Relaxed structures: NbC

Hydrostatic pressure was applied to NbC. The atoms and the lattice relaxed at each pressure.

NbC (Fm-3m), at 2.5 GPa, relaxed in PBE (VASP):
{"group": "Fm-3m", "cell": {"a": 4.494}, "sites": [["C", "4b", 0, 0, 0.5], ["Nb", "4a", 0, 0, 0]]}

NbC (Fm-3m), at 2.5 GPa, relaxed in r2SCAN (our DFT code):
{"group": "Fm-3m", "cell": {"a": 4.47}, "sites": [["C", "4b", 0, 0, 0.5], ["Nb", "4a", 0, 0, 0]]}

NbC (Fm-3m), at 5 GPa, relaxed in PBE (VASP):
{"group": "Fm-3m", "cell": {"a": 4.482}, "sites": [["C", "4b", 0, 0, 0.5], ["Nb", "4a", 0, 0, 0]]}

NbC (Fm-3m), at 5 GPa, relaxed in r2SCAN (our DFT code):
{"group": "Fm-3m", "cell": {"a": 4.459}, "sites": [["C", "4b", 0, 0, 0.5], ["Nb", "4a", 0, 0, 0]]}

NbC (Fm-3m), at 7.5 GPa, relaxed in PBE (VASP):
{"group": "Fm-3m", "cell": {"a": 4.471}, "sites": [["C", "4b", 0, 0, 0.5], ["Nb", "4a", 0, 0, 0]]}

NbC (Fm-3m), at 7.5 GPa, relaxed in r2SCAN (our DFT code):
{"group": "Fm-3m", "cell": {"a": 4.448}, "sites": [["C", "4b", 0, 0, 0.5], ["Nb", "4a", 0, 0, 0]]}

NbC (Fm-3m), at 10 GPa, relaxed in PBEsol (our DFT code):
{"group": "Fm-3m", "cell": {"a": 4.406}, "sites": [["C", "4b", 0, 0, 0.5], ["Nb", "4a", 0, 0, 0]]}

NbC (Fm-3m), at 10 GPa, relaxed in PBE (VASP):
{"group": "Fm-3m", "cell": {"a": 4.46}, "sites": [["C", "4b", 0, 0, 0.5], ["Nb", "4a", 0, 0, 0]]}

NbC (Fm-3m), at 10 GPa, relaxed in r2SCAN (our DFT code):
{"group": "Fm-3m", "cell": {"a": 4.437}, "sites": [["C", "4b", 0, 0, 0.5], ["Nb", "4a", 0, 0, 0]]}
